Crystal record: RuCu3 (I4/mmm)

This crystal was built from RuIr3 (I4/mmm) by replacing Ir by Cu.

Method
The DFT code relaxed the cell in r2SCAN, with the DFT code's soft PAW datasets, plane waves to 500 eV, Gaussian smearing of 0.1 eV. A copy was also relaxed with the hybrid HSE06.

Computing times, on virtual CPUs of a shared AMD EPYC server
Method | k-points | One run
r2SCAN | 13×13×13 | 50 s on 1 CPU
r2SCAN+D3(BJ)-ATM | 13×13×13 | 30 s on 1 CPU
HSE06 | 11×11×11 | 36 s on 8 CPUs
One run is the wall time to compute the 4-atom cell from scratch, at fixed geometry with those k-points, plus any analysis of its bands, orbitals and charges, which differs between methods.

The plasma energy is the unscreened one, from the bands' slopes on the Fermi surface, which was sampled on a fine grid of its own, and not on the k-mesh. It is not the plasmon's energy, which is shifted by transitions between bands. Among metals that have been measured, Drude fits to optical data mostly come within 10% of such values for simple and noble metals. They are up to about 40% lower for transition metals and their compounds, and lower still for strongly correlated ones. The mean over directions is a root mean square. The resistivity is only the part that phonons cause in a perfect, ordered crystal, by the Boltzmann equation with harmonic phonons and no thermal expansion. In tests, half of 74 compounds measured 1.1 to 2 times r2SCAN's value, or 1.2 to 2.1 times PBEsol's, in part from their defects. A quarter measured more, carbides often several times as much, and a few about a third less than was computed. The mean over directions is the inverse of the mean conductivity, and is near a polycrystal's value. HSE06 tends to make a metal's bands too wide and its moments too large, so a GGA is often nearer to measurement.

Structure
The crystal is tetragonal (I4/mmm). Its primitive cell in extended XYZ format, in Å:
4
Lattice="-1.851 1.851 3.5394 1.851 -1.851 3.5394 1.851 1.851 -3.5394" pbc="T T T"
Ru 0 0 0
Cu 0 0 3.539
Cu 0 1.851 1.77
Cu 1.851 0 1.77

Stability
At 0 K, r2SCAN finds no imaginary vibration in a supercell of 500 atoms. In r2SCAN it is unstable against its elements.

Properties
Formation energy (eV/atom): r2SCAN gives 0.296, HSE06 gives 0.376
Volume per atom (Å³): r2SCAN gives 12.13, HSE06 gives 12.33
Resistivity from phonons at 300 K (mean over directions), in μΩ cm: r2SCAN gives 25.98
Drude plasma energy (mean over directions), in eV: r2SCAN gives 3.10

It has no band gap in r2SCAN, and the states at the Fermi level are mainly Ru d and Cu d. It has none in HSE06 either.